Relaxed structures: Ti3InN

In Ti3InN, one N atom in 7 was replaced by B, S or Se. All runs used one cell of 35 atoms, in which the atoms and the lattice relaxed.

Ti3InN (R-3m), relaxed in r2SCAN:
{"group": "R-3m", "cell": {"a": 5.942, "c": 7.177}, "sites": [["In", "3a", 0, 0, 0], ["N", "3b", 0, 0, 0.5], ["Ti", "9e", 0, 0.5, 0]]}

Ti3InN (R-3m), relaxed in r2SCAN+rVV10:
{"group": "R-3m", "cell": {"a": 5.925, "c": 7.159}, "sites": [["In", "3a", 0, 0, 0], ["N", "3b", 0, 0, 0.5], ["Ti", "9e", 0, 0.5, 0]]}

Ti3InN (R-3m), relaxed in HSE06:
{"group": "R-3m", "cell": {"a": 5.908, "c": 7.153}, "sites": [["In", "3a", 0, 0, 0], ["N", "3b", 0, 0, 0.5], ["Ti", "9e", 0, 0.5, 0]]}

B substituting for N in Ti3InN (R-3m), 1 in 7, relaxed in r2SCAN:
{"group": "R-3", "cell": {"a": 15.713, "c": 7.272}, "sites": [["B", "3a", 0, 0, 0], ["In", "3b", 0, 0, 0.5], ["In", "18f", 0.0474, 0.8109, 0.1649], ["N", "18f", 0.0487, 0.8085, 0.6625], ["Ti", "9d", 0, 0.5, 0.5], ["Ti", "18f", 0.0239, 0.4039, 0.8373], ["Ti", "18f", 0.0246, 0.9023, 0.8278], ["Ti", "18f", 0.0716, 0.2159, 0.5002]]}

B substituting for N in Ti3InN (R-3m), 1 in 7, relaxed in PBEsol:
{"group": "R-3", "cell": {"a": 15.593, "c": 7.216}, "sites": [["B", "3a", 0, 0, 0], ["In", "3b", 0, 0, 0.5], ["In", "18f", 0.0474, 0.8109, 0.165], ["N", "18f", 0.0487, 0.8084, 0.6626], ["Ti", "9d", 0, 0.5, 0.5], ["Ti", "18f", 0.0239, 0.4039, 0.8368], ["Ti", "18f", 0.0247, 0.9022, 0.8275], ["Ti", "18f", 0.0717, 0.2159, 0.5001]]}

B substituting for N in Ti3InN (R-3m), 1 in 7, relaxed in r2SCAN+rVV10:
{"group": "R-3", "cell": {"a": 15.671, "c": 7.253}, "sites": [["B", "3a", 0, 0, 0], ["In", "3b", 0, 0, 0.5], ["In", "18f", 0.0474, 0.8109, 0.1649], ["N", "18f", 0.0488, 0.8085, 0.6624], ["Ti", "9d", 0, 0.5, 0.5], ["Ti", "18f", 0.0239, 0.4039, 0.8372], ["Ti", "18f", 0.0246, 0.9023, 0.8278], ["Ti", "18f", 0.0716, 0.2159, 0.5001]]}

B substituting for N in Ti3InN (R-3m), 1 in 7, relaxed in HSE06:
{"group": "R-3", "cell": {"a": 15.649, "c": 7.228}, "sites": [["B", "3a", 0, 0, 0], ["In", "3b", 0, 0, 0.5], ["In", "18f", 0.0474, 0.8115, 0.1636], ["N", "18f", 0.0499, 0.8091, 0.6605], ["Ti", "9d", 0, 0.5, 0.5], ["Ti", "18f", 0.0239, 0.4036, 0.8417], ["Ti", "18f", 0.0246, 0.9017, 0.8267], ["Ti", "18f", 0.0706, 0.2165, 0.501]]}

S substituting for N in Ti3InN (R-3m), 1 in 7, spin-polarized, relaxed in r2SCAN:
{"group": "R-3", "cell": {"a": 15.862, "c": 7.334}, "sites": [["In", "3b", 0, 0, 0.5], ["In", "18f", 0.0469, 0.81, 0.1641], ["N", "18f", 0.0534, 0.8068, 0.6519], ["S", "3a", 0, 0, 0], ["Ti", "9d", 0, 0.5, 0.5], ["Ti", "18f", 0.0251, 0.8945, 0.8173], ["Ti", "18f", 0.0266, 0.405, 0.8456], ["Ti", "18f", 0.0696, 0.2164, 0.4984]]}

S substituting for N in Ti3InN (R-3m), 1 in 7, spin-polarized, relaxed in PBEsol (doubtful):
{"group": "R-3", "cell": {"a": 15.731, "c": 7.238}, "sites": [["In", "3b", 0, 0, 0.5], ["In", "18f", 0.0472, 0.8111, 0.1633], ["N", "18f", 0.0511, 0.8065, 0.6543], ["S", "3a", 0, 0, 0], ["Ti", "9d", 0, 0.5, 0.5], ["Ti", "18f", 0.0247, 0.4032, 0.8448], ["Ti", "18f", 0.0253, 0.8958, 0.8174], ["Ti", "18f", 0.0712, 0.2173, 0.5008]]}

S substituting for N in Ti3InN (R-3m), 1 in 7, spin-polarized, relaxed in r2SCAN+rVV10:
{"group": "R-3", "cell": {"a": 15.828, "c": 7.32}, "sites": [["In", "3b", 0, 0, 0.5], ["In", "18f", 0.0467, 0.8098, 0.1642], ["N", "18f", 0.0537, 0.807, 0.6512], ["S", "3a", 0, 0, 0], ["Ti", "9d", 0, 0.5, 0.5], ["Ti", "18f", 0.0253, 0.8945, 0.8175], ["Ti", "18f", 0.027, 0.4052, 0.8455], ["Ti", "18f", 0.0697, 0.2167, 0.498]]}

Se substituting for N in Ti3InN (R-3m), 1 in 7, spin-polarized, relaxed in r2SCAN:
{"group": "R-3", "cell": {"a": 15.939, "c": 7.369}, "sites": [["In", "3b", 0, 0, 0.5], ["In", "18f", 0.047, 0.8117, 0.1603], ["N", "18f", 0.0534, 0.8045, 0.6462], ["Se", "3a", 0, 0, 0], ["Ti", "9d", 0, 0.5, 0.5], ["Ti", "18f", 0.0256, 0.4031, 0.8535], ["Ti", "18f", 0.0273, 0.892, 0.8073], ["Ti", "18f", 0.0707, 0.218, 0.5009]]}

Se substituting for N in Ti3InN (R-3m), 1 in 7, spin-polarized, relaxed in PBEsol (doubtful):
{"group": "R-3", "cell": {"a": 15.817, "c": 7.281}, "sites": [["In", "3b", 0, 0, 0.5], ["In", "18f", 0.0467, 0.8118, 0.1613], ["N", "18f", 0.0527, 0.8048, 0.6481], ["Se", "3a", 0, 0, 0], ["Ti", "9d", 0, 0.5, 0.5], ["Ti", "18f", 0.0246, 0.4023, 0.8518], ["Ti", "18f", 0.0253, 0.8906, 0.8094], ["Ti", "18f", 0.0713, 0.2195, 0.5021]]}

Se substituting for N in Ti3InN (R-3m), 1 in 7, spin-polarized, relaxed in r2SCAN+rVV10 (doubtful):
{"group": "R-3", "cell": {"a": 15.897, "c": 7.336}, "sites": [["In", "3b", 0, 0, 0.5], ["In", "18f", 0.0467, 0.8115, 0.1601], ["N", "18f", 0.053, 0.8043, 0.6465], ["Se", "3a", 0, 0, 0], ["Ti", "9d", 0, 0.5, 0.5], ["Ti", "18f", 0.0251, 0.4028, 0.8538], ["Ti", "18f", 0.0264, 0.8918, 0.8078], ["Ti", "18f", 0.0712, 0.2181, 0.5013]]}
